Relaxed structures: RbAlS2

In RbAlS2, one S atom in 16 (5-fold site) was replaced by P, Te or I. All runs used one cell of 32 atoms, in which the atoms and the lattice relaxed.

RbAlS2 (Ama2), relaxed in r2SCAN+D3(BJ):
{"group": "Ama2", "cell": {"a": 5.784, "b": 12.347, "c": 6.817}, "sites": [["Al", "4a", 0, 0, 0.3907], ["Rb", "4b", 0.25, 0.1927, 0.0174], ["S", "4b", 0.25, 0.1058, 0.5549], ["S", "4b", 0.25, 0.4059, 0.7032]]}

RbAlS2 (Ama2), relaxed in HISS:
{"group": "Ama2", "cell": {"a": 5.797, "b": 12.367, "c": 7.142}, "sites": [["Al", "4a", 0, 0, 0.3953], ["Rb", "4b", 0.25, 0.1805, 0.0002], ["S", "4b", 0.25, 0.1036, 0.5519], ["S", "4b", 0.25, 0.4056, 0.7188]]}

P substituting for S (5-fold site) in RbAlS2 (Ama2), 1 in 16, spin-polarized, relaxed in HSE06:
32
Lattice="5.8242 0.0135 -7.169 5.8242 -0.0135 7.169 0 -12.5344 0.0237" pbc="T T T"
Al 5.823 -12.521 -4.377
Rb 7.28 -4.091 -3.552
Rb 4.36 -8.518 -3.546
S 4.41 -1.321 -3.259
S 7.28 -11.225 -3.241
S 7.28 -7.441 -1.993
S 4.38 -5.083 -1.976
Al 2.913 -6.264 -0.73
Al 5.823 -6.28 -0.712
Al 8.738 -6.28 -0.712
Rb 7.28 -10.309 -0.017
Rb 4.476 -2.244 -0.03
Rb 10.084 -2.244 -0.03
Rb 1.456 -10.107 0.072
S 4.354 -7.585 0.38
S 10.206 -7.585 0.38
S 1.456 -5.008 0.423
S 7.28 -5.01 0.433
P 1.456 -1.178 1.325
S 4.418 -11.306 1.625
S 10.143 -11.306 1.625
S 7.28 -1.17 1.585
Al 2.913 -12.535 2.791
Al 5.82 -0.013 2.868
Al 8.74 -0.013 2.868
Rb 4.377 -8.532 3.623
Rb 7.28 -3.959 3.646
S 4.326 -1.334 3.91
S 7.28 -11.337 4.095
S 7.28 -7.422 5.142
S 4.356 -5.096 5.193
Al 5.823 -6.278 6.439

P substituting for S (5-fold site) in RbAlS2 (Ama2), 1 in 16, spin-polarized, relaxed in PBEsol:
32
Lattice="5.793 0.0161 -7.0213 5.793 -0.0161 7.0213 0 -12.2417 0.0283" pbc="T T T"
Al 5.801 -0.009 -4.319
Rb 4.34 -8.353 -3.422
Rb 7.241 -3.915 -3.419
S 7.241 -10.922 -3.156
S 4.372 -1.334 -3.174
S 7.241 -7.289 -1.999
S 4.351 -4.938 -1.982
Al 2.898 -6.116 -0.711
Al 5.792 -6.128 -0.705
Al 8.69 -6.128 -0.705
Rb 7.241 -10.028 0.036
Rb 4.449 -2.23 0.021
Rb 10.033 -2.23 0.021
Rb 1.448 -9.867 0.117
S 4.338 -7.452 0.392
S 10.145 -7.452 0.392
S 1.448 -4.837 0.441
S 7.241 -4.831 0.431
P 1.448 -1.192 1.247
S 4.377 -11.031 1.535
S 10.106 -11.031 1.535
S 7.241 -1.171 1.498
Al 2.889 -0.025 2.702
Al 5.788 -0.009 2.787
Al 8.694 -0.009 2.787
Rb 4.349 -8.369 3.599
Rb 7.241 -3.83 3.625
S 4.318 -1.35 3.848
S 7.241 -10.996 3.993
S 7.241 -7.28 5.007
S 4.338 -4.954 5.039
Al 5.791 -6.132 6.311

P substituting for S (5-fold site) in RbAlS2 (Ama2), 1 in 16, spin-polarized, relaxed in r2SCAN:
32
Lattice="5.8112 0.0094 -7.0429 5.8112 -0.0094 7.0429 0 -12.4722 0.0162" pbc="T T T"
Al 5.814 -0.001 -4.336
Rb 4.357 -8.546 -3.432
Rb 7.264 -3.96 -3.444
S 7.264 -11.166 -3.179
S 4.393 -1.336 -3.197
S 7.264 -7.402 -2.006
S 4.365 -5.06 -1.994
Al 2.907 -6.235 -0.733
Al 5.811 -6.243 -0.723
Al 8.718 -6.243 -0.723
Rb 7.264 -10.179 0.039
Rb 4.476 -2.315 0.024
Rb 10.053 -2.315 0.024
Rb 1.453 -10.014 0.128
S 4.352 -7.556 0.377
S 10.176 -7.556 0.377
S 1.453 -4.967 0.417
S 7.264 -4.952 0.413
P 1.453 -1.178 1.257
S 4.398 -11.253 1.546
S 10.13 -11.253 1.546
S 7.264 -1.159 1.512
Al 2.903 -0.011 2.707
Al 5.807 -0.009 2.799
Al 8.722 -0.009 2.799
Rb 4.36 -8.555 3.611
Rb 7.264 -3.867 3.641
S 4.323 -1.345 3.846
S 7.264 -11.252 4.01
S 7.264 -7.391 5.015
S 4.352 -5.069 5.049
Al 5.81 -6.244 6.31

P substituting for S (5-fold site) in RbAlS2 (Ama2), 1 in 16, spin-polarized, relaxed in r2SCAN+D3(BJ):
32
Lattice="5.7984 0.0114 -6.6967 5.7984 -0.0114 6.6967 0 -12.4786 0.0186" pbc="T T T"
Al 5.803 -0.01 -4.158
Rb 4.339 -8.681 -3.16
Rb 7.248 -3.812 -3.193
S 7.248 -11.183 -2.996
S 4.379 -1.341 -3.02
S 7.248 -7.409 -1.981
S 4.356 -5.083 -1.997
Al 2.901 -6.233 -0.721
Al 5.798 -6.243 -0.711
Al 8.698 -6.243 -0.711
Rb 7.248 -10.067 0.133
Rb 4.469 -2.458 0.114
Rb 10.027 -2.458 0.114
Rb 1.45 -9.902 0.23
S 4.342 -7.545 0.402
S 10.154 -7.545 0.402
S 1.45 -4.943 0.407
S 7.248 -4.933 0.406
P 1.45 -1.183 1.084
S 7.248 -1.142 1.348
S 4.381 -11.27 1.382
S 10.115 -11.27 1.382
Al 2.895 -0.022 2.539
Al 5.793 -0.004 2.637
Al 8.704 -0.004 2.637
Rb 4.359 -8.692 3.537
Rb 7.248 -3.733 3.565
S 4.319 -1.352 3.676
S 7.248 -11.241 3.839
S 7.248 -7.398 4.694
S 4.342 -5.095 4.7
Al 5.797 -6.245 5.976

P substituting for S (5-fold site) in RbAlS2 (Ama2), 1 in 16, spin-polarized, relaxed in HISS:
32
Lattice="5.8056 0.0136 -7.1231 5.8056 -0.0136 7.1231 0 -12.4659 0.0237" pbc="T T T"
Al 5.803 -12.45 -4.348
Rb 4.345 -8.479 -3.529
Rb 7.257 -4.072 -3.526
S 7.257 -11.152 -3.233
S 4.395 -1.297 -3.225
S 7.257 -7.396 -1.984
S 4.365 -5.053 -1.959
Al 2.904 -6.233 -0.724
Al 5.804 -6.247 -0.709
Al 8.71 -6.247 -0.709
Rb 7.257 -10.247 -0.022
Rb 4.472 -2.238 -0.026
Rb 10.042 -2.238 -0.026
Rb 1.451 -10.051 0.068
S 4.342 -7.547 0.373
S 10.172 -7.547 0.373
S 1.451 -4.991 0.426
S 7.257 -4.985 0.43
P 1.451 -1.186 1.328
S 4.403 -11.252 1.606
S 10.111 -11.252 1.606
S 7.257 -1.169 1.587
Al 2.905 -12.463 2.775
Al 5.802 -0.007 2.851
Al 8.712 -0.007 2.851
Rb 4.364 -8.493 3.594
Rb 7.257 -3.94 3.624
S 4.314 -1.311 3.899
S 7.257 -11.256 4.057
S 7.257 -7.38 5.107
S 4.344 -5.067 5.164
Al 5.805 -6.247 6.399

Te substituting for S (5-fold site) in RbAlS2 (Ama2), 1 in 16, relaxed in HSE06:
32
Lattice="5.8691 -0.0296 -7.2068 5.8691 0.0296 7.2068 0 -12.6223 -0.0513" pbc="T T T"
Al 5.812 -12.605 -4.414
Rb 7.336 -4.238 -3.671
Rb 4.364 -8.543 -3.649
S 7.336 -11.395 -3.295
S 4.389 -1.271 -3.202
S 7.336 -7.481 -2.072
S 4.402 -5.137 -2.022
Al 2.935 -6.361 -0.799
Al 5.868 -6.336 -0.786
Al 8.805 -6.336 -0.786
Rb 7.336 -10.348 -0.068
Rb 4.723 -2.319 -0.06
Rb 9.95 -2.319 -0.06
Rb 1.467 -10.271 -0.014
S 4.412 -7.67 0.284
S 10.261 -7.67 0.284
S 1.467 -5.16 0.387
S 7.336 -5.068 0.371
Te 1.467 -1.315 1.205
S 4.458 -11.321 1.627
S 10.215 -11.321 1.627
S 7.336 -1.101 1.66
Al 2.992 -12.575 2.793
Al 5.88 -12.542 2.883
Al 8.793 -12.542 2.883
Rb 4.439 -8.514 3.558
Rb 7.336 -3.928 3.687
S 7.336 -11.282 4.026
S 4.414 -1.241 4.005
S 7.336 -7.452 5.095
S 4.402 -5.107 5.185
Al 5.869 -6.331 6.408

Te substituting for S (5-fold site) in RbAlS2 (Ama2), 1 in 16, relaxed in PBEsol:
32
Lattice="5.8408 -0.0316 -7.0283 5.8408 0.0316 7.0283 0 -12.3741 -0.0545" pbc="T T T"
Al 5.789 -12.366 -4.332
Rb 4.351 -8.413 -3.509
Rb 7.301 -4.091 -3.526
S 7.301 -11.133 -3.209
S 4.373 -1.305 -3.121
S 7.301 -7.361 -2.072
S 4.384 -5.006 -2.019
Al 2.921 -6.235 -0.792
Al 5.839 -6.215 -0.774
Al 8.763 -6.215 -0.774
Rb 7.301 -10.112 -0.02
Rb 1.46 -10.01 0.039
Rb 4.703 -2.309 0
Rb 9.899 -2.309 0
S 4.387 -7.575 0.28
S 10.215 -7.575 0.28
S 1.46 -5.019 0.396
S 7.301 -4.932 0.385
Te 1.46 -1.301 1.087
S 4.436 -11.075 1.527
S 10.166 -11.075 1.527
S 7.301 -1.103 1.573
Al 2.972 -12.334 2.697
Al 5.849 -12.296 2.8
Al 8.753 -12.296 2.8
Rb 4.41 -8.382 3.519
Rb 7.301 -3.802 3.66
S 7.301 -11.015 3.937
S 4.388 -1.273 3.907
S 7.301 -7.318 4.906
S 4.377 -4.974 5.01
Al 5.84 -6.204 6.237

Te substituting for S (5-fold site) in RbAlS2 (Ama2), 1 in 16, relaxed in r2SCAN:
32
Lattice="5.8595 -0.0329 -7.0587 5.8595 0.0329 7.0587 0 -12.5834 -0.0561" pbc="T T T"
Al 5.804 -12.576 -4.361
Rb 4.367 -8.579 -3.523
Rb 7.324 -4.107 -3.533
S 7.324 -11.365 -3.233
S 4.388 -1.301 -3.148
S 7.324 -7.446 -2.091
S 4.39 -5.111 -2.012
Al 2.93 -6.348 -0.796
Al 5.858 -6.319 -0.788
Al 8.79 -6.319 -0.788
Rb 7.324 -10.244 -0.021
Rb 1.465 -10.145 0.049
Rb 4.723 -2.38 0.008
Rb 9.926 -2.38 0.008
S 4.409 -7.682 0.261
S 10.239 -7.682 0.261
S 1.465 -5.167 0.416
S 7.324 -5.05 0.378
Te 1.465 -1.284 1.077
S 4.454 -11.283 1.546
S 10.195 -11.283 1.546
S 7.324 -1.092 1.585
Al 2.985 -12.544 2.698
Al 5.869 -12.505 2.808
Al 8.78 -12.505 2.808
Rb 4.422 -8.546 3.536
Rb 7.324 -3.827 3.695
S 4.401 -1.268 3.911
S 7.324 -11.242 3.955
S 7.324 -7.416 4.932
S 4.399 -5.078 5.047
Al 5.859 -6.315 6.263

Te substituting for S (5-fold site) in RbAlS2 (Ama2), 1 in 16, relaxed in r2SCAN+D3(BJ) (doubtful: it relaxed to a cell whose proportions differ from the given one's by over 8%):
32
Lattice="5.847 -0.0385 -6.6613 5.847 0.0385 6.6613 0 -12.6109 -0.063" pbc="T T T"
Al 5.794 -12.616 -4.179
Rb 7.309 -3.92 -3.252
Rb 4.36 -8.755 -3.217
S 7.309 -11.403 -3.05
S 4.391 -1.329 -2.961
S 7.309 -7.467 -2.06
S 4.387 -5.138 -2.013
Al 2.923 -6.347 -0.786
Al 5.847 -6.331 -0.772
Al 8.771 -6.331 -0.772
Rb 7.309 -10.158 0.057
Rb 4.689 -2.569 0.145
Rb 9.928 -2.569 0.145
Rb 1.462 -10.019 0.156
S 4.391 -7.676 0.288
S 10.226 -7.676 0.288
S 1.462 -5.132 0.397
S 7.309 -5.05 0.382
Te 1.462 -1.224 0.824
S 4.45 -11.315 1.353
S 10.168 -11.315 1.353
S 7.309 -1.088 1.404
Al 2.977 -12.578 2.482
Al 5.854 -12.538 2.617
Al 8.763 -12.538 2.617
Rb 4.411 -8.717 3.444
Rb 7.309 -3.687 3.614
S 4.379 -1.29 3.701
S 7.309 -11.265 3.754
S 7.309 -7.42 4.561
S 4.383 -5.099 4.649
Al 5.848 -6.309 5.875

Te substituting for S (5-fold site) in RbAlS2 (Ama2), 1 in 16, relaxed in HISS:
32
Lattice="5.8501 -0.0294 -7.1632 5.8501 0.0294 7.1632 0 -12.5534 -0.0509" pbc="T T T"
Al 5.792 -12.538 -4.385
Rb 4.347 -8.498 -3.629
Rb 7.313 -4.226 -3.646
S 7.313 -11.343 -3.269
S 4.368 -1.259 -3.181
S 7.313 -7.44 -2.057
S 4.388 -5.109 -2.005
Al 2.925 -6.328 -0.793
Al 5.849 -6.303 -0.778
Al 8.777 -6.303 -0.778
Rb 7.313 -10.285 -0.067
Rb 4.714 -2.307 -0.062
Rb 9.912 -2.307 -0.062
Rb 1.463 -10.213 -0.022
S 4.397 -7.632 0.281
S 10.228 -7.632 0.281
S 1.463 -5.14 0.389
S 7.313 -5.044 0.372
Te 1.463 -1.315 1.202
S 4.438 -11.259 1.616
S 10.188 -11.259 1.616
S 7.313 -1.088 1.646
Al 2.983 -12.509 2.778
Al 5.861 -12.468 2.862
Al 8.764 -12.468 2.862
Rb 4.428 -8.469 3.534
Rb 7.313 -3.898 3.664
S 7.313 -11.208 3.989
S 4.407 -1.229 3.982
S 7.313 -7.41 5.065
S 4.387 -5.079 5.159
Al 5.85 -6.299 6.371

I substituting for S (5-fold site) in RbAlS2 (Ama2), 1 in 16, spin-polarized, relaxed in HSE06:
32
Lattice="5.7408 -0.0965 -7.3758 5.7408 0.0965 7.3758 0 -12.6526 -0.1704" pbc="T T T"
Al 5.837 -12.482 -4.431
Rb 4.451 -8.488 -3.952
Rb 7.176 -3.954 -3.952
S 7.176 -11.078 -3.257
S 4.478 -1.308 -3.292
S 7.176 -7.102 -2.431
S 4.109 -5.049 -1.869
Al 5.74 -6.255 -0.919
Al 8.612 -6.255 -0.919
Al 2.874 -6.588 -0.746
Rb 1.435 -10.487 -0.313
Rb 4.767 -2.282 -0.129
Rb 9.585 -2.282 -0.129
Rb 7.176 -10.092 -0.018
S 4.532 -7.883 0.054
S 9.82 -7.883 0.054
S 7.176 -5.068 0.356
I 1.435 -1.566 0.5
S 1.435 -5.894 0.81
S 4.239 -11.374 1.588
S 10.113 -11.374 1.588
S 7.176 -1.182 1.813
Al 5.684 -12.608 2.831
Al 8.668 -12.608 2.831
Al 2.774 -12.386 2.945
Rb 4.16 -8.392 3.424
Rb 7.176 -4.047 3.74
S 7.176 -11.322 3.906
S 4.133 -1.211 4.083
S 7.176 -7.483 5.189
S 4.502 -4.952 5.507
Al 5.737 -6.491 6.63

I substituting for S (5-fold site) in RbAlS2 (Ama2), 1 in 16, spin-polarized, relaxed in PBEsol:
32
Lattice="5.7378 -0.0652 -7.1308 5.7378 0.0652 7.1308 0 -12.3667 -0.1142" pbc="T T T"
Al 5.839 -12.234 -4.302
Rb 4.392 -8.373 -3.72
Rb 7.172 -3.817 -3.667
S 7.172 -10.697 -3.272
S 4.472 -1.281 -3.115
S 7.172 -7.073 -2.332
S 4.184 -4.912 -1.883
Al 5.742 -6.161 -0.852
Al 8.602 -6.161 -0.852
Al 2.875 -6.375 -0.74
Rb 1.434 -10.082 -0.152
Rb 7.172 -9.906 -0.011
Rb 4.734 -2.281 0.001
Rb 9.611 -2.281 0.001
S 4.456 -7.748 0.101
S 9.889 -7.748 0.101
S 7.172 -4.97 0.431
I 1.434 -1.453 0.439
S 1.434 -5.554 0.757
S 4.266 -11.175 1.471
S 10.078 -11.175 1.471
S 7.172 -1.231 1.771
Al 5.686 -12.331 2.809
Al 8.659 -12.331 2.809
Al 2.768 -12.169 2.829
Rb 4.215 -8.308 3.41
Rb 7.172 -3.905 3.748
S 7.172 -10.987 3.839
S 4.135 -1.215 4.016
S 7.172 -7.296 4.943
S 4.422 -4.846 5.247
Al 5.732 -6.31 6.39

I substituting for S (5-fold site) in RbAlS2 (Ama2), 1 in 16, spin-polarized, relaxed in r2SCAN:
32
Lattice="5.7508 -0.0772 -7.1946 5.7508 0.0772 7.1946 0 -12.5792 -0.1342" pbc="T T T"
Al 5.844 -12.422 -4.33
Rb 4.407 -8.483 -3.797
Rb 7.188 -3.884 -3.768
S 7.188 -10.935 -3.273
S 4.48 -1.265 -3.145
S 7.188 -7.143 -2.367
S 4.184 -5.017 -1.859
Al 5.757 -6.273 -0.871
Al 8.62 -6.273 -0.871
Al 2.88 -6.515 -0.761
Rb 1.438 -10.275 -0.2
Rb 7.188 -10.06 0.008
S 4.476 -7.887 0.04
S 9.901 -7.887 0.04
Rb 4.774 -2.348 -0.001
Rb 9.603 -2.348 -0.001
I 1.438 -1.537 0.335
S 7.188 -5.125 0.446
S 1.438 -5.77 0.771
S 4.26 -11.369 1.491
S 10.117 -11.369 1.491
S 7.188 -1.197 1.797
Al 5.696 -12.521 2.811
Al 8.681 -12.521 2.811
Al 2.783 -12.345 2.865
Rb 4.219 -8.406 3.398
S 7.188 -11.18 3.83
Rb 7.188 -3.86 3.86
S 4.146 -1.187 4.049
S 7.188 -7.389 4.972
S 4.442 -4.94 5.336
Al 5.747 -6.438 6.434

I substituting for S (5-fold site) in RbAlS2 (Ama2), 1 in 16, spin-polarized, relaxed in r2SCAN+D3(BJ) (doubtful: it relaxed to a cell whose proportions differ from the given one's by over 8%):
32
Lattice="5.7463 -0.0811 -6.7922 5.7463 0.0811 6.7922 0 -12.5894 -0.1313" pbc="T T T"
Al 5.841 -12.499 -4.118
Rb 4.351 -8.699 -3.441
Rb 7.183 -3.809 -3.431
S 7.183 -10.968 -3.122
S 4.449 -1.304 -2.933
S 7.183 -7.328 -2.227
S 4.277 -5.073 -1.972
Al 2.877 -6.416 -0.811
Al 5.755 -6.317 -0.83
Al 8.611 -6.317 -0.83
Rb 1.437 -10.094 -0.065
Rb 7.183 -10.038 0.08
S 4.371 -7.804 0.137
S 9.995 -7.804 0.137
Rb 4.666 -2.587 0.185
Rb 9.699 -2.587 0.185
I 1.437 -1.352 0.164
S 7.183 -5.125 0.445
S 1.437 -5.378 0.539
S 4.252 -11.408 1.315
S 10.114 -11.408 1.315
S 7.183 -1.173 1.585
Al 5.696 -12.535 2.627
Al 8.67 -12.535 2.627
Al 2.779 -12.418 2.674
Rb 4.268 -8.618 3.351
S 7.183 -11.166 3.623
Rb 7.183 -3.67 3.799
S 4.171 -1.223 3.859
S 7.183 -7.36 4.584
S 4.342 -4.992 4.82
Al 5.743 -6.335 5.981

I substituting for S (5-fold site) in RbAlS2 (Ama2), 1 in 16, spin-polarized, relaxed in HISS:
32
Lattice="5.7213 -0.1016 -7.3301 5.7213 0.1016 7.3301 0 -12.5932 -0.1789" pbc="T T T"
S 4.372 -11.402 -5.737
Al 5.816 -12.427 -4.389
Rb 7.152 -3.931 -3.956
Rb 4.436 -8.434 -3.927
S 4.456 -1.328 -3.294
S 7.152 -11.061 -3.195
S 7.152 -7.068 -2.422
S 4.089 -5.038 -1.873
Al 5.721 -6.22 -0.923
Al 8.582 -6.22 -0.923
Al 2.865 -6.564 -0.742
Rb 1.43 -10.459 -0.318
Rb 4.758 -2.288 -0.142
Rb 9.545 -2.288 -0.142
Rb 7.152 -10.038 0.01
S 4.525 -7.835 0.06
S 9.778 -7.835 0.06
S 7.152 -5.026 0.334
I 1.43 -1.568 0.437
S 1.43 -5.859 0.798
S 4.21 -11.3 1.593
S 7.152 -1.146 1.769
Al 5.663 -12.546 2.796
Al 8.64 -12.546 2.796
Al 2.766 -12.325 2.941
Rb 4.146 -8.333 3.403
Rb 7.152 -3.984 3.716
S 7.152 -11.282 3.879
S 4.126 -1.226 4.036
S 7.152 -7.466 5.168
S 4.493 -4.937 5.457
Al 5.717 -6.463 6.588
